Relaxed structures: VTi2Si3C6

A uniaxial stress strained VTi2Si3C6 along [11-20]. Positive strain is tensile. Indices refer to the conventional cell of the ordered crystal (P3m1). The atoms and the rest of the lattice relaxed, so that the only stress is the imposed one.

VTi2Si3C6 (P3m1), relaxed in OFR2 (VASP):
{"group": "P3m1", "cell": {"a": 3.166, "c": 15.841}, "sites": [["C", "1a", 0, 0, 0.3703], ["C", "1a", 0, 0, 0.8745], ["C", "1b", "1/3", "2/3", 0.0294], ["C", "1b", "1/3", "2/3", 0.7083], ["C", "1c", "2/3", "1/3", 0.2132], ["C", "1c", "2/3", "1/3", 0.5509], ["Si", "1a", 0, 0, 0.9964], ["Si", "1c", "2/3", "1/3", 0.334], ["Si", "1c", "2/3", "1/3", 0.6702], ["Ti", "1a", 0, 0, 0.5014], ["Ti", "1b", "1/3", "2/3", 0.164], ["V", "1b", "1/3", "2/3", 0.8335]]}

VTi2Si3C6 (P3m1), relaxed in r2SCAN+rVV10 (VASP):
{"group": "P3m1", "cell": {"a": 3.163, "c": 15.832}, "sites": [["C", "1a", 0, 0, 0.3699], ["C", "1a", 0, 0, 0.8749], ["C", "1b", "1/3", "2/3", 0.029], ["C", "1b", "1/3", "2/3", 0.7078], ["C", "1c", "2/3", "1/3", 0.2136], ["C", "1c", "2/3", "1/3", 0.5514], ["Si", "1a", 0, 0, 0.9961], ["Si", "1c", "2/3", "1/3", 0.334], ["Si", "1c", "2/3", "1/3", 0.6704], ["Ti", "1a", 0, 0, 0.5015], ["Ti", "1b", "1/3", "2/3", 0.1641], ["V", "1b", "1/3", "2/3", 0.8335]]}

VTi2Si3C6 (P3m1), -2% uniaxial strain along [11-20], relaxed in r2SCAN (VASP):
{"group": "Cm", "cell": {"a": 5.51, "b": 3.103, "c": 15.915, "beta": 90.11}, "sites": [["C", "2a", 0.0036, 0, 0.63], ["C", "2a", 0.1649, 0.5, 0.2923], ["C", "2a", 0.1658, 0.5, 0.9707], ["C", "2a", 0.3325, 0, 0.7859], ["C", "2a", 0.3371, 0, 0.4483], ["C", "2a", 0.4948, 0.5, 0.1247], ["Si", "2a", 0.3338, 0, 0.3298], ["Si", "2a", 0.3355, 0, 0.6661], ["Si", "2a", 0.4973, 0.5, 0.004], ["Ti", "2a", 0.0065, 0, 0.4987], ["Ti", "2a", 0.1635, 0.5, 0.836], ["V", "2a", 0.1646, 0.5, 0.1671]]}

VTi2Si3C6 (P3m1), -2% uniaxial strain along [11-20], relaxed in PBEsol (VASP):
{"group": "Cm", "cell": {"a": 5.493, "b": 3.091, "c": 15.863, "beta": 90.15}, "sites": [["C", "2a", 0.0036, 0, 0.6297], ["C", "2a", 0.1648, 0.5, 0.2916], ["C", "2a", 0.1655, 0.5, 0.9709], ["C", "2a", 0.3319, 0, 0.7862], ["C", "2a", 0.3381, 0, 0.4486], ["C", "2a", 0.4948, 0.5, 0.1252], ["Si", "2a", 0.3342, 0, 0.3297], ["Si", "2a", 0.3353, 0, 0.6659], ["Si", "2a", 0.4967, 0.5, 0.0035], ["Ti", "2a", 0.0076, 0, 0.4991], ["Ti", "2a", 0.1628, 0.5, 0.8364], ["V", "2a", 0.1647, 0.5, 0.1671]]}

VTi2Si3C6 (P3m1), -1% uniaxial strain along [11-20], relaxed in r2SCAN (VASP):
{"group": "Cm", "cell": {"a": 5.497, "b": 3.134, "c": 15.881, "beta": 90.06}, "sites": [["C", "2a", 0.0019, 0, 0.63], ["C", "2a", 0.1657, 0.5, 0.2922], ["C", "2a", 0.1662, 0.5, 0.9709], ["C", "2a", 0.333, 0, 0.7862], ["C", "2a", 0.3353, 0, 0.4485], ["C", "2a", 0.4973, 0.5, 0.125], ["Si", "2a", 0.3335, 0, 0.3297], ["Si", "2a", 0.3345, 0, 0.6661], ["Si", "2a", 0.4986, 0.5, 0.004], ["Ti", "2a", 0.0033, 0, 0.4985], ["Ti", "2a", 0.1651, 0.5, 0.8359], ["V", "2a", 0.1655, 0.5, 0.1668]]}

VTi2Si3C6 (P3m1), -1% uniaxial strain along [11-20], relaxed in PBEsol (VASP):
{"group": "Cm", "cell": {"a": 5.479, "b": 3.123, "c": 15.826, "beta": 90.08}, "sites": [["C", "2a", 0.0019, 0, 0.6297], ["C", "2a", 0.1657, 0.5, 0.2915], ["C", "2a", 0.166, 0.5, 0.9711], ["C", "2a", 0.3326, 0, 0.7865], ["C", "2a", 0.3358, 0, 0.4487], ["C", "2a", 0.4973, 0.5, 0.1255], ["Si", "2a", 0.3338, 0, 0.3296], ["Si", "2a", 0.3344, 0, 0.6658], ["Si", "2a", 0.4983, 0.5, 0.0035], ["Ti", "2a", 0.0039, 0, 0.4988], ["Ti", "2a", 0.1647, 0.5, 0.8363], ["V", "2a", 0.1656, 0.5, 0.1668]]}

VTi2Si3C6 (P3m1), +1% uniaxial strain along [11-20], relaxed in r2SCAN (VASP):
{"group": "Cm", "cell": {"a": 5.47, "b": 3.198, "c": 15.81, "beta": 90.06}, "sites": [["C", "2a", 0.0021, 0, 0.6301], ["C", "2a", 0.1664, 0.5, 0.7867], ["C", "2a", 0.1688, 0.5, 0.4488], ["C", "2a", 0.3323, 0, 0.292], ["C", "2a", 0.3326, 0, 0.9712], ["C", "2a", 0.4971, 0.5, 0.1254], ["Si", "2a", 0.1668, 0.5, 0.3296], ["Si", "2a", 0.1681, 0.5, 0.6661], ["Si", "2a", 0.4984, 0.5, 0.0041], ["Ti", "2a", 0.0036, 0, 0.4981], ["Ti", "2a", 0.3319, 0, 0.8357], ["V", "2a", 0.332, 0, 0.1662]]}

VTi2Si3C6 (P3m1), +1% uniaxial strain along [11-20], relaxed in PBEsol (VASP):
{"group": "Cm", "cell": {"a": 5.449, "b": 3.186, "c": 15.75, "beta": 90.08}, "sites": [["C", "2a", 0.002, 0, 0.6297], ["C", "2a", 0.1661, 0.5, 0.7871], ["C", "2a", 0.1691, 0.5, 0.449], ["C", "2a", 0.3323, 0, 0.2913], ["C", "2a", 0.3326, 0, 0.9715], ["C", "2a", 0.4972, 0.5, 0.126], ["Si", "2a", 0.1669, 0.5, 0.3293], ["Si", "2a", 0.1679, 0.5, 0.6658], ["Si", "2a", 0.4983, 0.5, 0.0035], ["Ti", "2a", 0.0039, 0, 0.4984], ["Ti", "2a", 0.3315, 0, 0.8361], ["V", "2a", 0.3322, 0, 0.1661]]}

VTi2Si3C6 (P3m1), +2% uniaxial strain along [11-20], relaxed in r2SCAN (VASP):
{"group": "Cm", "cell": {"a": 5.455, "b": 3.229, "c": 15.774, "beta": 90.11}, "sites": [["C", "2a", 0.0043, 0, 0.6301], ["C", "2a", 0.1663, 0.5, 0.787], ["C", "2a", 0.1705, 0.5, 0.4489], ["C", "2a", 0.3313, 0, 0.2919], ["C", "2a", 0.3321, 0, 0.9713], ["C", "2a", 0.4942, 0.5, 0.1256], ["Si", "2a", 0.1667, 0.5, 0.3295], ["Si", "2a", 0.1697, 0.5, 0.6661], ["Si", "2a", 0.4971, 0.5, 0.0041], ["Ti", "2a", 0.0067, 0, 0.4979], ["Ti", "2a", 0.3304, 0, 0.8356], ["V", "2a", 0.3309, 0, 0.1658]]}

VTi2Si3C6 (P3m1), +2% uniaxial strain along [11-20], relaxed in PBEsol (VASP):
{"group": "Cm", "cell": {"a": 5.433, "b": 3.218, "c": 15.711, "beta": 90.15}, "sites": [["C", "2a", 0.0044, 0, 0.6298], ["C", "2a", 0.1657, 0.5, 0.7874], ["C", "2a", 0.1714, 0.5, 0.4492], ["C", "2a", 0.3311, 0, 0.2912], ["C", "2a", 0.3319, 0, 0.9717], ["C", "2a", 0.4941, 0.5, 0.1262], ["Si", "2a", 0.167, 0.5, 0.3292], ["Si", "2a", 0.1696, 0.5, 0.6658], ["Si", "2a", 0.4965, 0.5, 0.0035], ["Ti", "2a", 0.0078, 0, 0.4982], ["Ti", "2a", 0.3298, 0, 0.836], ["V", "2a", 0.3307, 0, 0.1658]]}

VTi2Si3C6 (P3m1), +2% uniaxial strain along [11-20], relaxed in OFR2 (VASP):
{"group": "Cm", "cell": {"a": 5.453, "b": 3.229, "c": 15.771, "beta": 90.13}, "sites": [["C", "2a", 0.0046, 0, 0.6297], ["C", "2a", 0.1661, 0.5, 0.7873], ["C", "2a", 0.1706, 0.5, 0.4495], ["C", "2a", 0.3308, 0, 0.2916], ["C", "2a", 0.3324, 0, 0.9708], ["C", "2a", 0.4941, 0.5, 0.1259], ["Si", "2a", 0.1664, 0.5, 0.3297], ["Si", "2a", 0.1699, 0.5, 0.666], ["Si", "2a", 0.4971, 0.5, 0.0036], ["Ti", "2a", 0.007, 0, 0.4981], ["Ti", "2a", 0.3302, 0, 0.8357], ["V", "2a", 0.3307, 0, 0.166]]}

VTi2Si3C6 (P3m1), +2% uniaxial strain along [11-20], relaxed in r2SCAN+rVV10 (VASP):
{"group": "Cm", "cell": {"a": 5.449, "b": 3.226, "c": 15.758, "beta": 90.13}, "sites": [["C", "2a", 0.004, 0, 0.6301], ["C", "2a", 0.1657, 0.5, 0.787], ["C", "2a", 0.1712, 0.5, 0.4489], ["C", "2a", 0.3315, 0, 0.292], ["C", "2a", 0.3319, 0, 0.9713], ["C", "2a", 0.4941, 0.5, 0.1255], ["Si", "2a", 0.167, 0.5, 0.3294], ["Si", "2a", 0.1694, 0.5, 0.666], ["Si", "2a", 0.4968, 0.5, 0.004], ["Ti", "2a", 0.0075, 0, 0.498], ["Ti", "2a", 0.3298, 0, 0.8357], ["V", "2a", 0.3309, 0, 0.1658]]}

VTi2Si3C6 (P3m1), +2% uniaxial strain along [11-20], other dimensions held, relaxed in r2SCAN (VASP):
{"group": "Cm", "cell": {"a": 5.483, "b": 3.229, "c": 15.848, "beta": 90.0}, "sites": [["C", "2a", 0.0037, 0, 0.37], ["C", "2a", 0.1668, 0.5, 0.2131], ["C", "2a", 0.1693, 0.5, 0.5511], ["C", "2a", 0.3315, 0, 0.7081], ["C", "2a", 0.3327, 0, 0.0288], ["C", "2a", 0.4953, 0.5, 0.8744], ["Si", "2a", 0.1663, 0.5, 0.6704], ["Si", "2a", 0.1693, 0.5, 0.3339], ["Si", "2a", 0.4979, 0.5, 0.9958], ["Ti", "2a", 0.0048, 0, 0.5022], ["Ti", "2a", 0.3313, 0, 0.1645], ["V", "2a", 0.3311, 0, 0.834]]}

VTi2Si3C6 (P3m1), +2% uniaxial strain along [11-20], other dimensions held, relaxed in PBEsol (VASP):
{"group": "Cm", "cell": {"a": 5.464, "b": 3.218, "c": 15.789, "beta": 90.0}, "sites": [["C", "2a", 0.0036, 0, 0.3703], ["C", "2a", 0.1661, 0.5, 0.2127], ["C", "2a", 0.1698, 0.5, 0.5508], ["C", "2a", 0.3315, 0, 0.7088], ["C", "2a", 0.3328, 0, 0.0284], ["C", "2a", 0.4957, 0.5, 0.8738], ["Si", "2a", 0.1666, 0.5, 0.6707], ["Si", "2a", 0.1689, 0.5, 0.3342], ["Si", "2a", 0.4977, 0.5, 0.9964], ["Ti", "2a", 0.0053, 0, 0.5019], ["Ti", "2a", 0.3307, 0, 0.1641], ["V", "2a", 0.3313, 0, 0.834]]}
